La2CuMn3Ge4 (P-4m2)

The starting structure is Materials Project mp-1223801.

VASP relaxed the atoms and the lattice in PBE, with PBE PAW potentials (Mn_pv, Cu, Ge_d, La), a 520 eV cutoff, Gaussian smearing of 0.1 eV and 7×7×3 k-points along the computed cell's own vectors. The spins are collinear and spin–orbit coupling is left out, so no moment has an orbital part. An atom's moment is the part within a sphere round it, so the atoms' moments needn't add up to the cell's. In a test, such moments on V to Ni lay typically 0.2 to 0.4 μB from measured ordered moments. In a test, a search of spin orders like the one below ended with antiparallel spins for three in four known antiferromagnets, and with parallel ones for seven in eight ferromagnets.

Computing times, on virtual CPUs of a shared server
Method | k-points | Work | Runs | Total CPU time
PBE (VASP) | 7×7×3 | 1 cell of 10 atoms, relaxed | 10 | 5.7 h
A total includes any relaxation, mostly from another method's geometry, and further runs for band edges, spin states, other properties or references, whose cells and meshes can differ.

The PBE formation energy is against the pure elements, each relaxed by the same method, and has no fitted corrections. In a test on known compounds, such values lay typically 0.05 eV per atom from measured enthalpies, and over 0.18 in one case of ten. It doesn't show whether the crystal is stable against other compounds.

The crystal is tetragonal (P-4m2). Its 10-atom cell in POSCAR format:
La2CuMn3Ge4
1.0
4.221 0 0
0 4.221 0
0 0 10.6438
Mn Cu Ge La
3 1 4 2
Direct
0 0 0.5
0 0 0
0.5 0.5 0.5
0.5 0.5 0
0 0.5 0.8766
0.5 0 0.3717
0.5 0 0.1234
0 0.5 0.6283
0.5 0 0.7524
0 0.5 0.2476

Spin moments in μB, in the same order of atoms:
PBE: −3.15 3.21 3.14 0.04 −0.05 0.00 −0.05 0.00 0.03 0.03

Property | Method and value
Net spin moment of the 10-atom cell | PBE gives 3.47 μB
Formation energy | PBE gives −0.481 eV/atom
Volume | PBE gives 18.96 Å³ per atom

In PBE the state given has antiparallel spins that don't cancel, and no gap or one of under 0.1 eV. Its spins started with sizes of 4 μB on Mn. The crystal was first relaxed from a start with parallel spins, and two other patterns of signs were then tried at that geometry. The lower lay 19 meV per atom of Mn below the first state, so it was relaxed in its turn and is the one given. The first had parallel spins, with a net moment of 7.86 μB for this cell. An order that wasn't tried may lie lower. The relaxation kept the symmetry of the atoms and their starting spins. Any distortions of under 0.02 Å were then averaged out.